Computed properties of Cu3NiSe4 (P-43m)

Cu3NiSe4 was built from Cu3ZnTe4 (P-43m) by replacing Zn by Ni, then replacing Te by Se.

Method
Our DFT code relaxed the cell in r2SCAN, with our DFT code's soft PAW datasets, plane waves to 500 eV, Gaussian smearing of 0.1 eV. A copy was also relaxed with the hybrid HSE06 (our DFT code), PBEsol (our DFT code) and the machine-learned potential MACE-MPA-0.

Computing times, on virtual CPUs of a shared AMD EPYC server
Method | k-points | One run
r2SCAN (our DFT code) | 6×6×6 | 35 s on 1 CPU
r2SCAN (VASP) | 6×6×6 | not given
PBEsol (our DFT code) | 6×6×6 | 23 s on 1 CPU
revTPSS (VASP) | 6×6×6 | not given
TM (VASP) | 6×6×6 | not given
HSE06 (our DFT code) | 5×5×5 | 66 s on 4 CPUs
MACE-MPA-0 | n/a | under 1 s on 1 CPU
PBEsol+DMFT (w2dynamics) | 6×6×6 | not given
One run is the wall time to compute the 8-atom cell from scratch, at fixed geometry with those k-points, plus any analysis of its bands, orbitals and charges, which differs between methods. DMFT's k-points and times are for primitive cells, which can have fewer atoms, and one run covers its bands and all the iterations of its loop.

The properties listed below are for a state with no moment on Ni. HSE06 tends to make a metal's bands too wide and its moments too large, so a GGA is often nearer to measurement. The density of states is a broadened average over interpolated bands, and can be 20% or more from the value at the Fermi level itself.

Structure
The crystal is cubic (P-43m). Its primitive cell in extended XYZ format, in Å:
8
Lattice="5.4736 0 0 0 5.4736 0 0 0 5.4736" pbc="T T T"
Cu 0 2.737 2.737
Cu 2.737 0 2.737
Cu 2.737 2.737 0
Ni 2.737 2.737 2.737
Se 1.374 1.374 1.374
Se 1.374 4.1 4.1
Se 4.1 4.1 1.374
Se 4.1 1.374 4.1

Properties
Property | r2SCAN | HSE06 | PBEsol | MACE-MPA-0
Formation energy (eV/atom) | −0.178 | −0.110 | −0.120 | −0.148
Volume per atom (Å³) | 20.50 | 22.12 | 19.02 | 21.67
Bulk modulus (GPa) | 27 | n/a | 29 | 27
Density of states within 0.4 eV of E_F (states/eV per atom) | 0.81 | 0.49 | 0.81 | n/a
Shear modulus (GPa) | 12 | n/a | 13 | 15
Debye temperature from elasticity (K) | 179 | n/a | 183 | 195

It has no band gap in r2SCAN, and the states at the Fermi level are mainly Se p and Ni d. It has none in HSE06 either. Dynamical mean-field theory (PBEsol+DMFT in w2dynamics; U = 9.4 eV and J = 0.98 eV on Cu d; U = 8.5 eV and J = 0.93 eV on Ni d; a static U of 3 eV on Se p) describes the paramagnet at 600 K. Such results depend on U and J, and some true Mott insulators stay metals. The paramagnet is a Fermi liquid. It has a mass enhancement of 1.2 and no large unscreened d moment.

Stability
At 0 K, PBEsol finds no imaginary vibration at the zone centre, though HSE06 finds it unstable, with imaginary vibration at the zone centre (down to 135i cm⁻¹).